Relaxed structures: CaRuO3

A uniaxial stress strained CaRuO3 along [100]. Positive strain is tensile. The atoms and the rest of the lattice relaxed, so that the only stress is the imposed one.

CaRuO3 (Pnma), -1.6% uniaxial strain along [100], spin-polarized, relaxed in PBEsol:
{"group": "Pnma", "cell": {"a": 5.447, "b": 7.62, "c": 5.327}, "sites": [["Ca", "4c", 0.0579, 0.25, 0.9851], ["O", "4c", 0.0258, 0.75, 0.5981], ["O", "8d", 0.2009, 0.549, 0.1975], ["Ru", "4b", 0, 0, 0.5]]}

CaRuO3 (Pnma), -0.8% uniaxial strain along [100], spin-polarized, relaxed in PBEsol:
{"group": "Pnma", "cell": {"a": 5.491, "b": 7.606, "c": 5.302}, "sites": [["Ca", "4c", 0.0601, 0.25, 0.9834], ["O", "4c", 0.0269, 0.75, 0.5985], ["O", "8d", 0.2012, 0.5492, 0.1965], ["Ru", "4b", 0, 0, 0.5]]}

CaRuO3 (Pnma), +0.8% uniaxial strain along [100], spin-polarized, relaxed in PBEsol:
{"group": "Pnma", "cell": {"a": 5.58, "b": 7.576, "c": 5.253}, "sites": [["Ca", "4c", 0.064, 0.25, 0.9803], ["O", "4c", 0.0287, 0.75, 0.5987], ["O", "8d", 0.2013, 0.5494, 0.1942], ["Ru", "4b", 0, 0, 0.5]]}

CaRuO3 (Pnma), +1.6% uniaxial strain along [100], spin-polarized, relaxed in PBEsol:
{"group": "Pnma", "cell": {"a": 5.624, "b": 7.561, "c": 5.23}, "sites": [["Ca", "4c", 0.066, 0.25, 0.9789], ["O", "4c", 0.0292, 0.75, 0.5986], ["O", "8d", 0.2015, 0.5494, 0.1932], ["Ru", "4b", 0, 0, 0.5]]}

CaRuO3 (Pnma), +1.6% uniaxial strain along [100], other dimensions held, spin-polarized, relaxed in PBEsol:
{"group": "Pnma", "cell": {"a": 5.624, "b": 7.591, "c": 5.277}, "sites": [["Ca", "4c", 0.0644, 0.25, 0.9806], ["O", "4c", 0.0286, 0.75, 0.597], ["O", "8d", 0.202, 0.5487, 0.1948], ["Ru", "4b", 0, 0, 0.5]]}
